Relaxed structures: NiCu3

In NiCu3, every Cu atom was replaced by Al or Ag. Each began in the structure of NiCu3, and the atoms and the lattice relaxed within its symmetry.

NiCu3 (I4/mmm), relaxed in PBE (VASP):
{"group": "I4/mmm", "cell": {"a": 3.625, "c": 7.09}, "sites": [["Cu", "2b", 0, 0, 0.5], ["Cu", "4d", 0, 0.5, 0.25], ["Ni", "2a", 0, 0, 0]]}

NiAl3 (I4/mmm), relaxed in PBE (VASP):
{"group": "I4/mmm", "cell": {"a": 3.837, "c": 7.746}, "sites": [["Al", "2b", 0, 0, 0.5], ["Al", "4d", 0, 0.5, 0.25], ["Ni", "2a", 0, 0, 0]]}

NiAg3 (I4/mmm), relaxed in PBE (VASP):
{"group": "I4/mmm", "cell": {"a": 4.024, "c": 7.907}, "sites": [["Ag", "2b", 0, 0, 0.5], ["Ag", "4d", 0, 0.5, 0.25], ["Ni", "2a", 0, 0, 0]]}

NiAg3 (I4/mmm), relaxed in LDA (SIESTA):
{"group": "I4/mmm", "cell": {"a": 3.902, "c": 7.625}, "sites": [["Ag", "2b", 0, 0, 0.5], ["Ag", "4d", 0, 0.5, 0.25], ["Ni", "2a", 0, 0, 0]]}
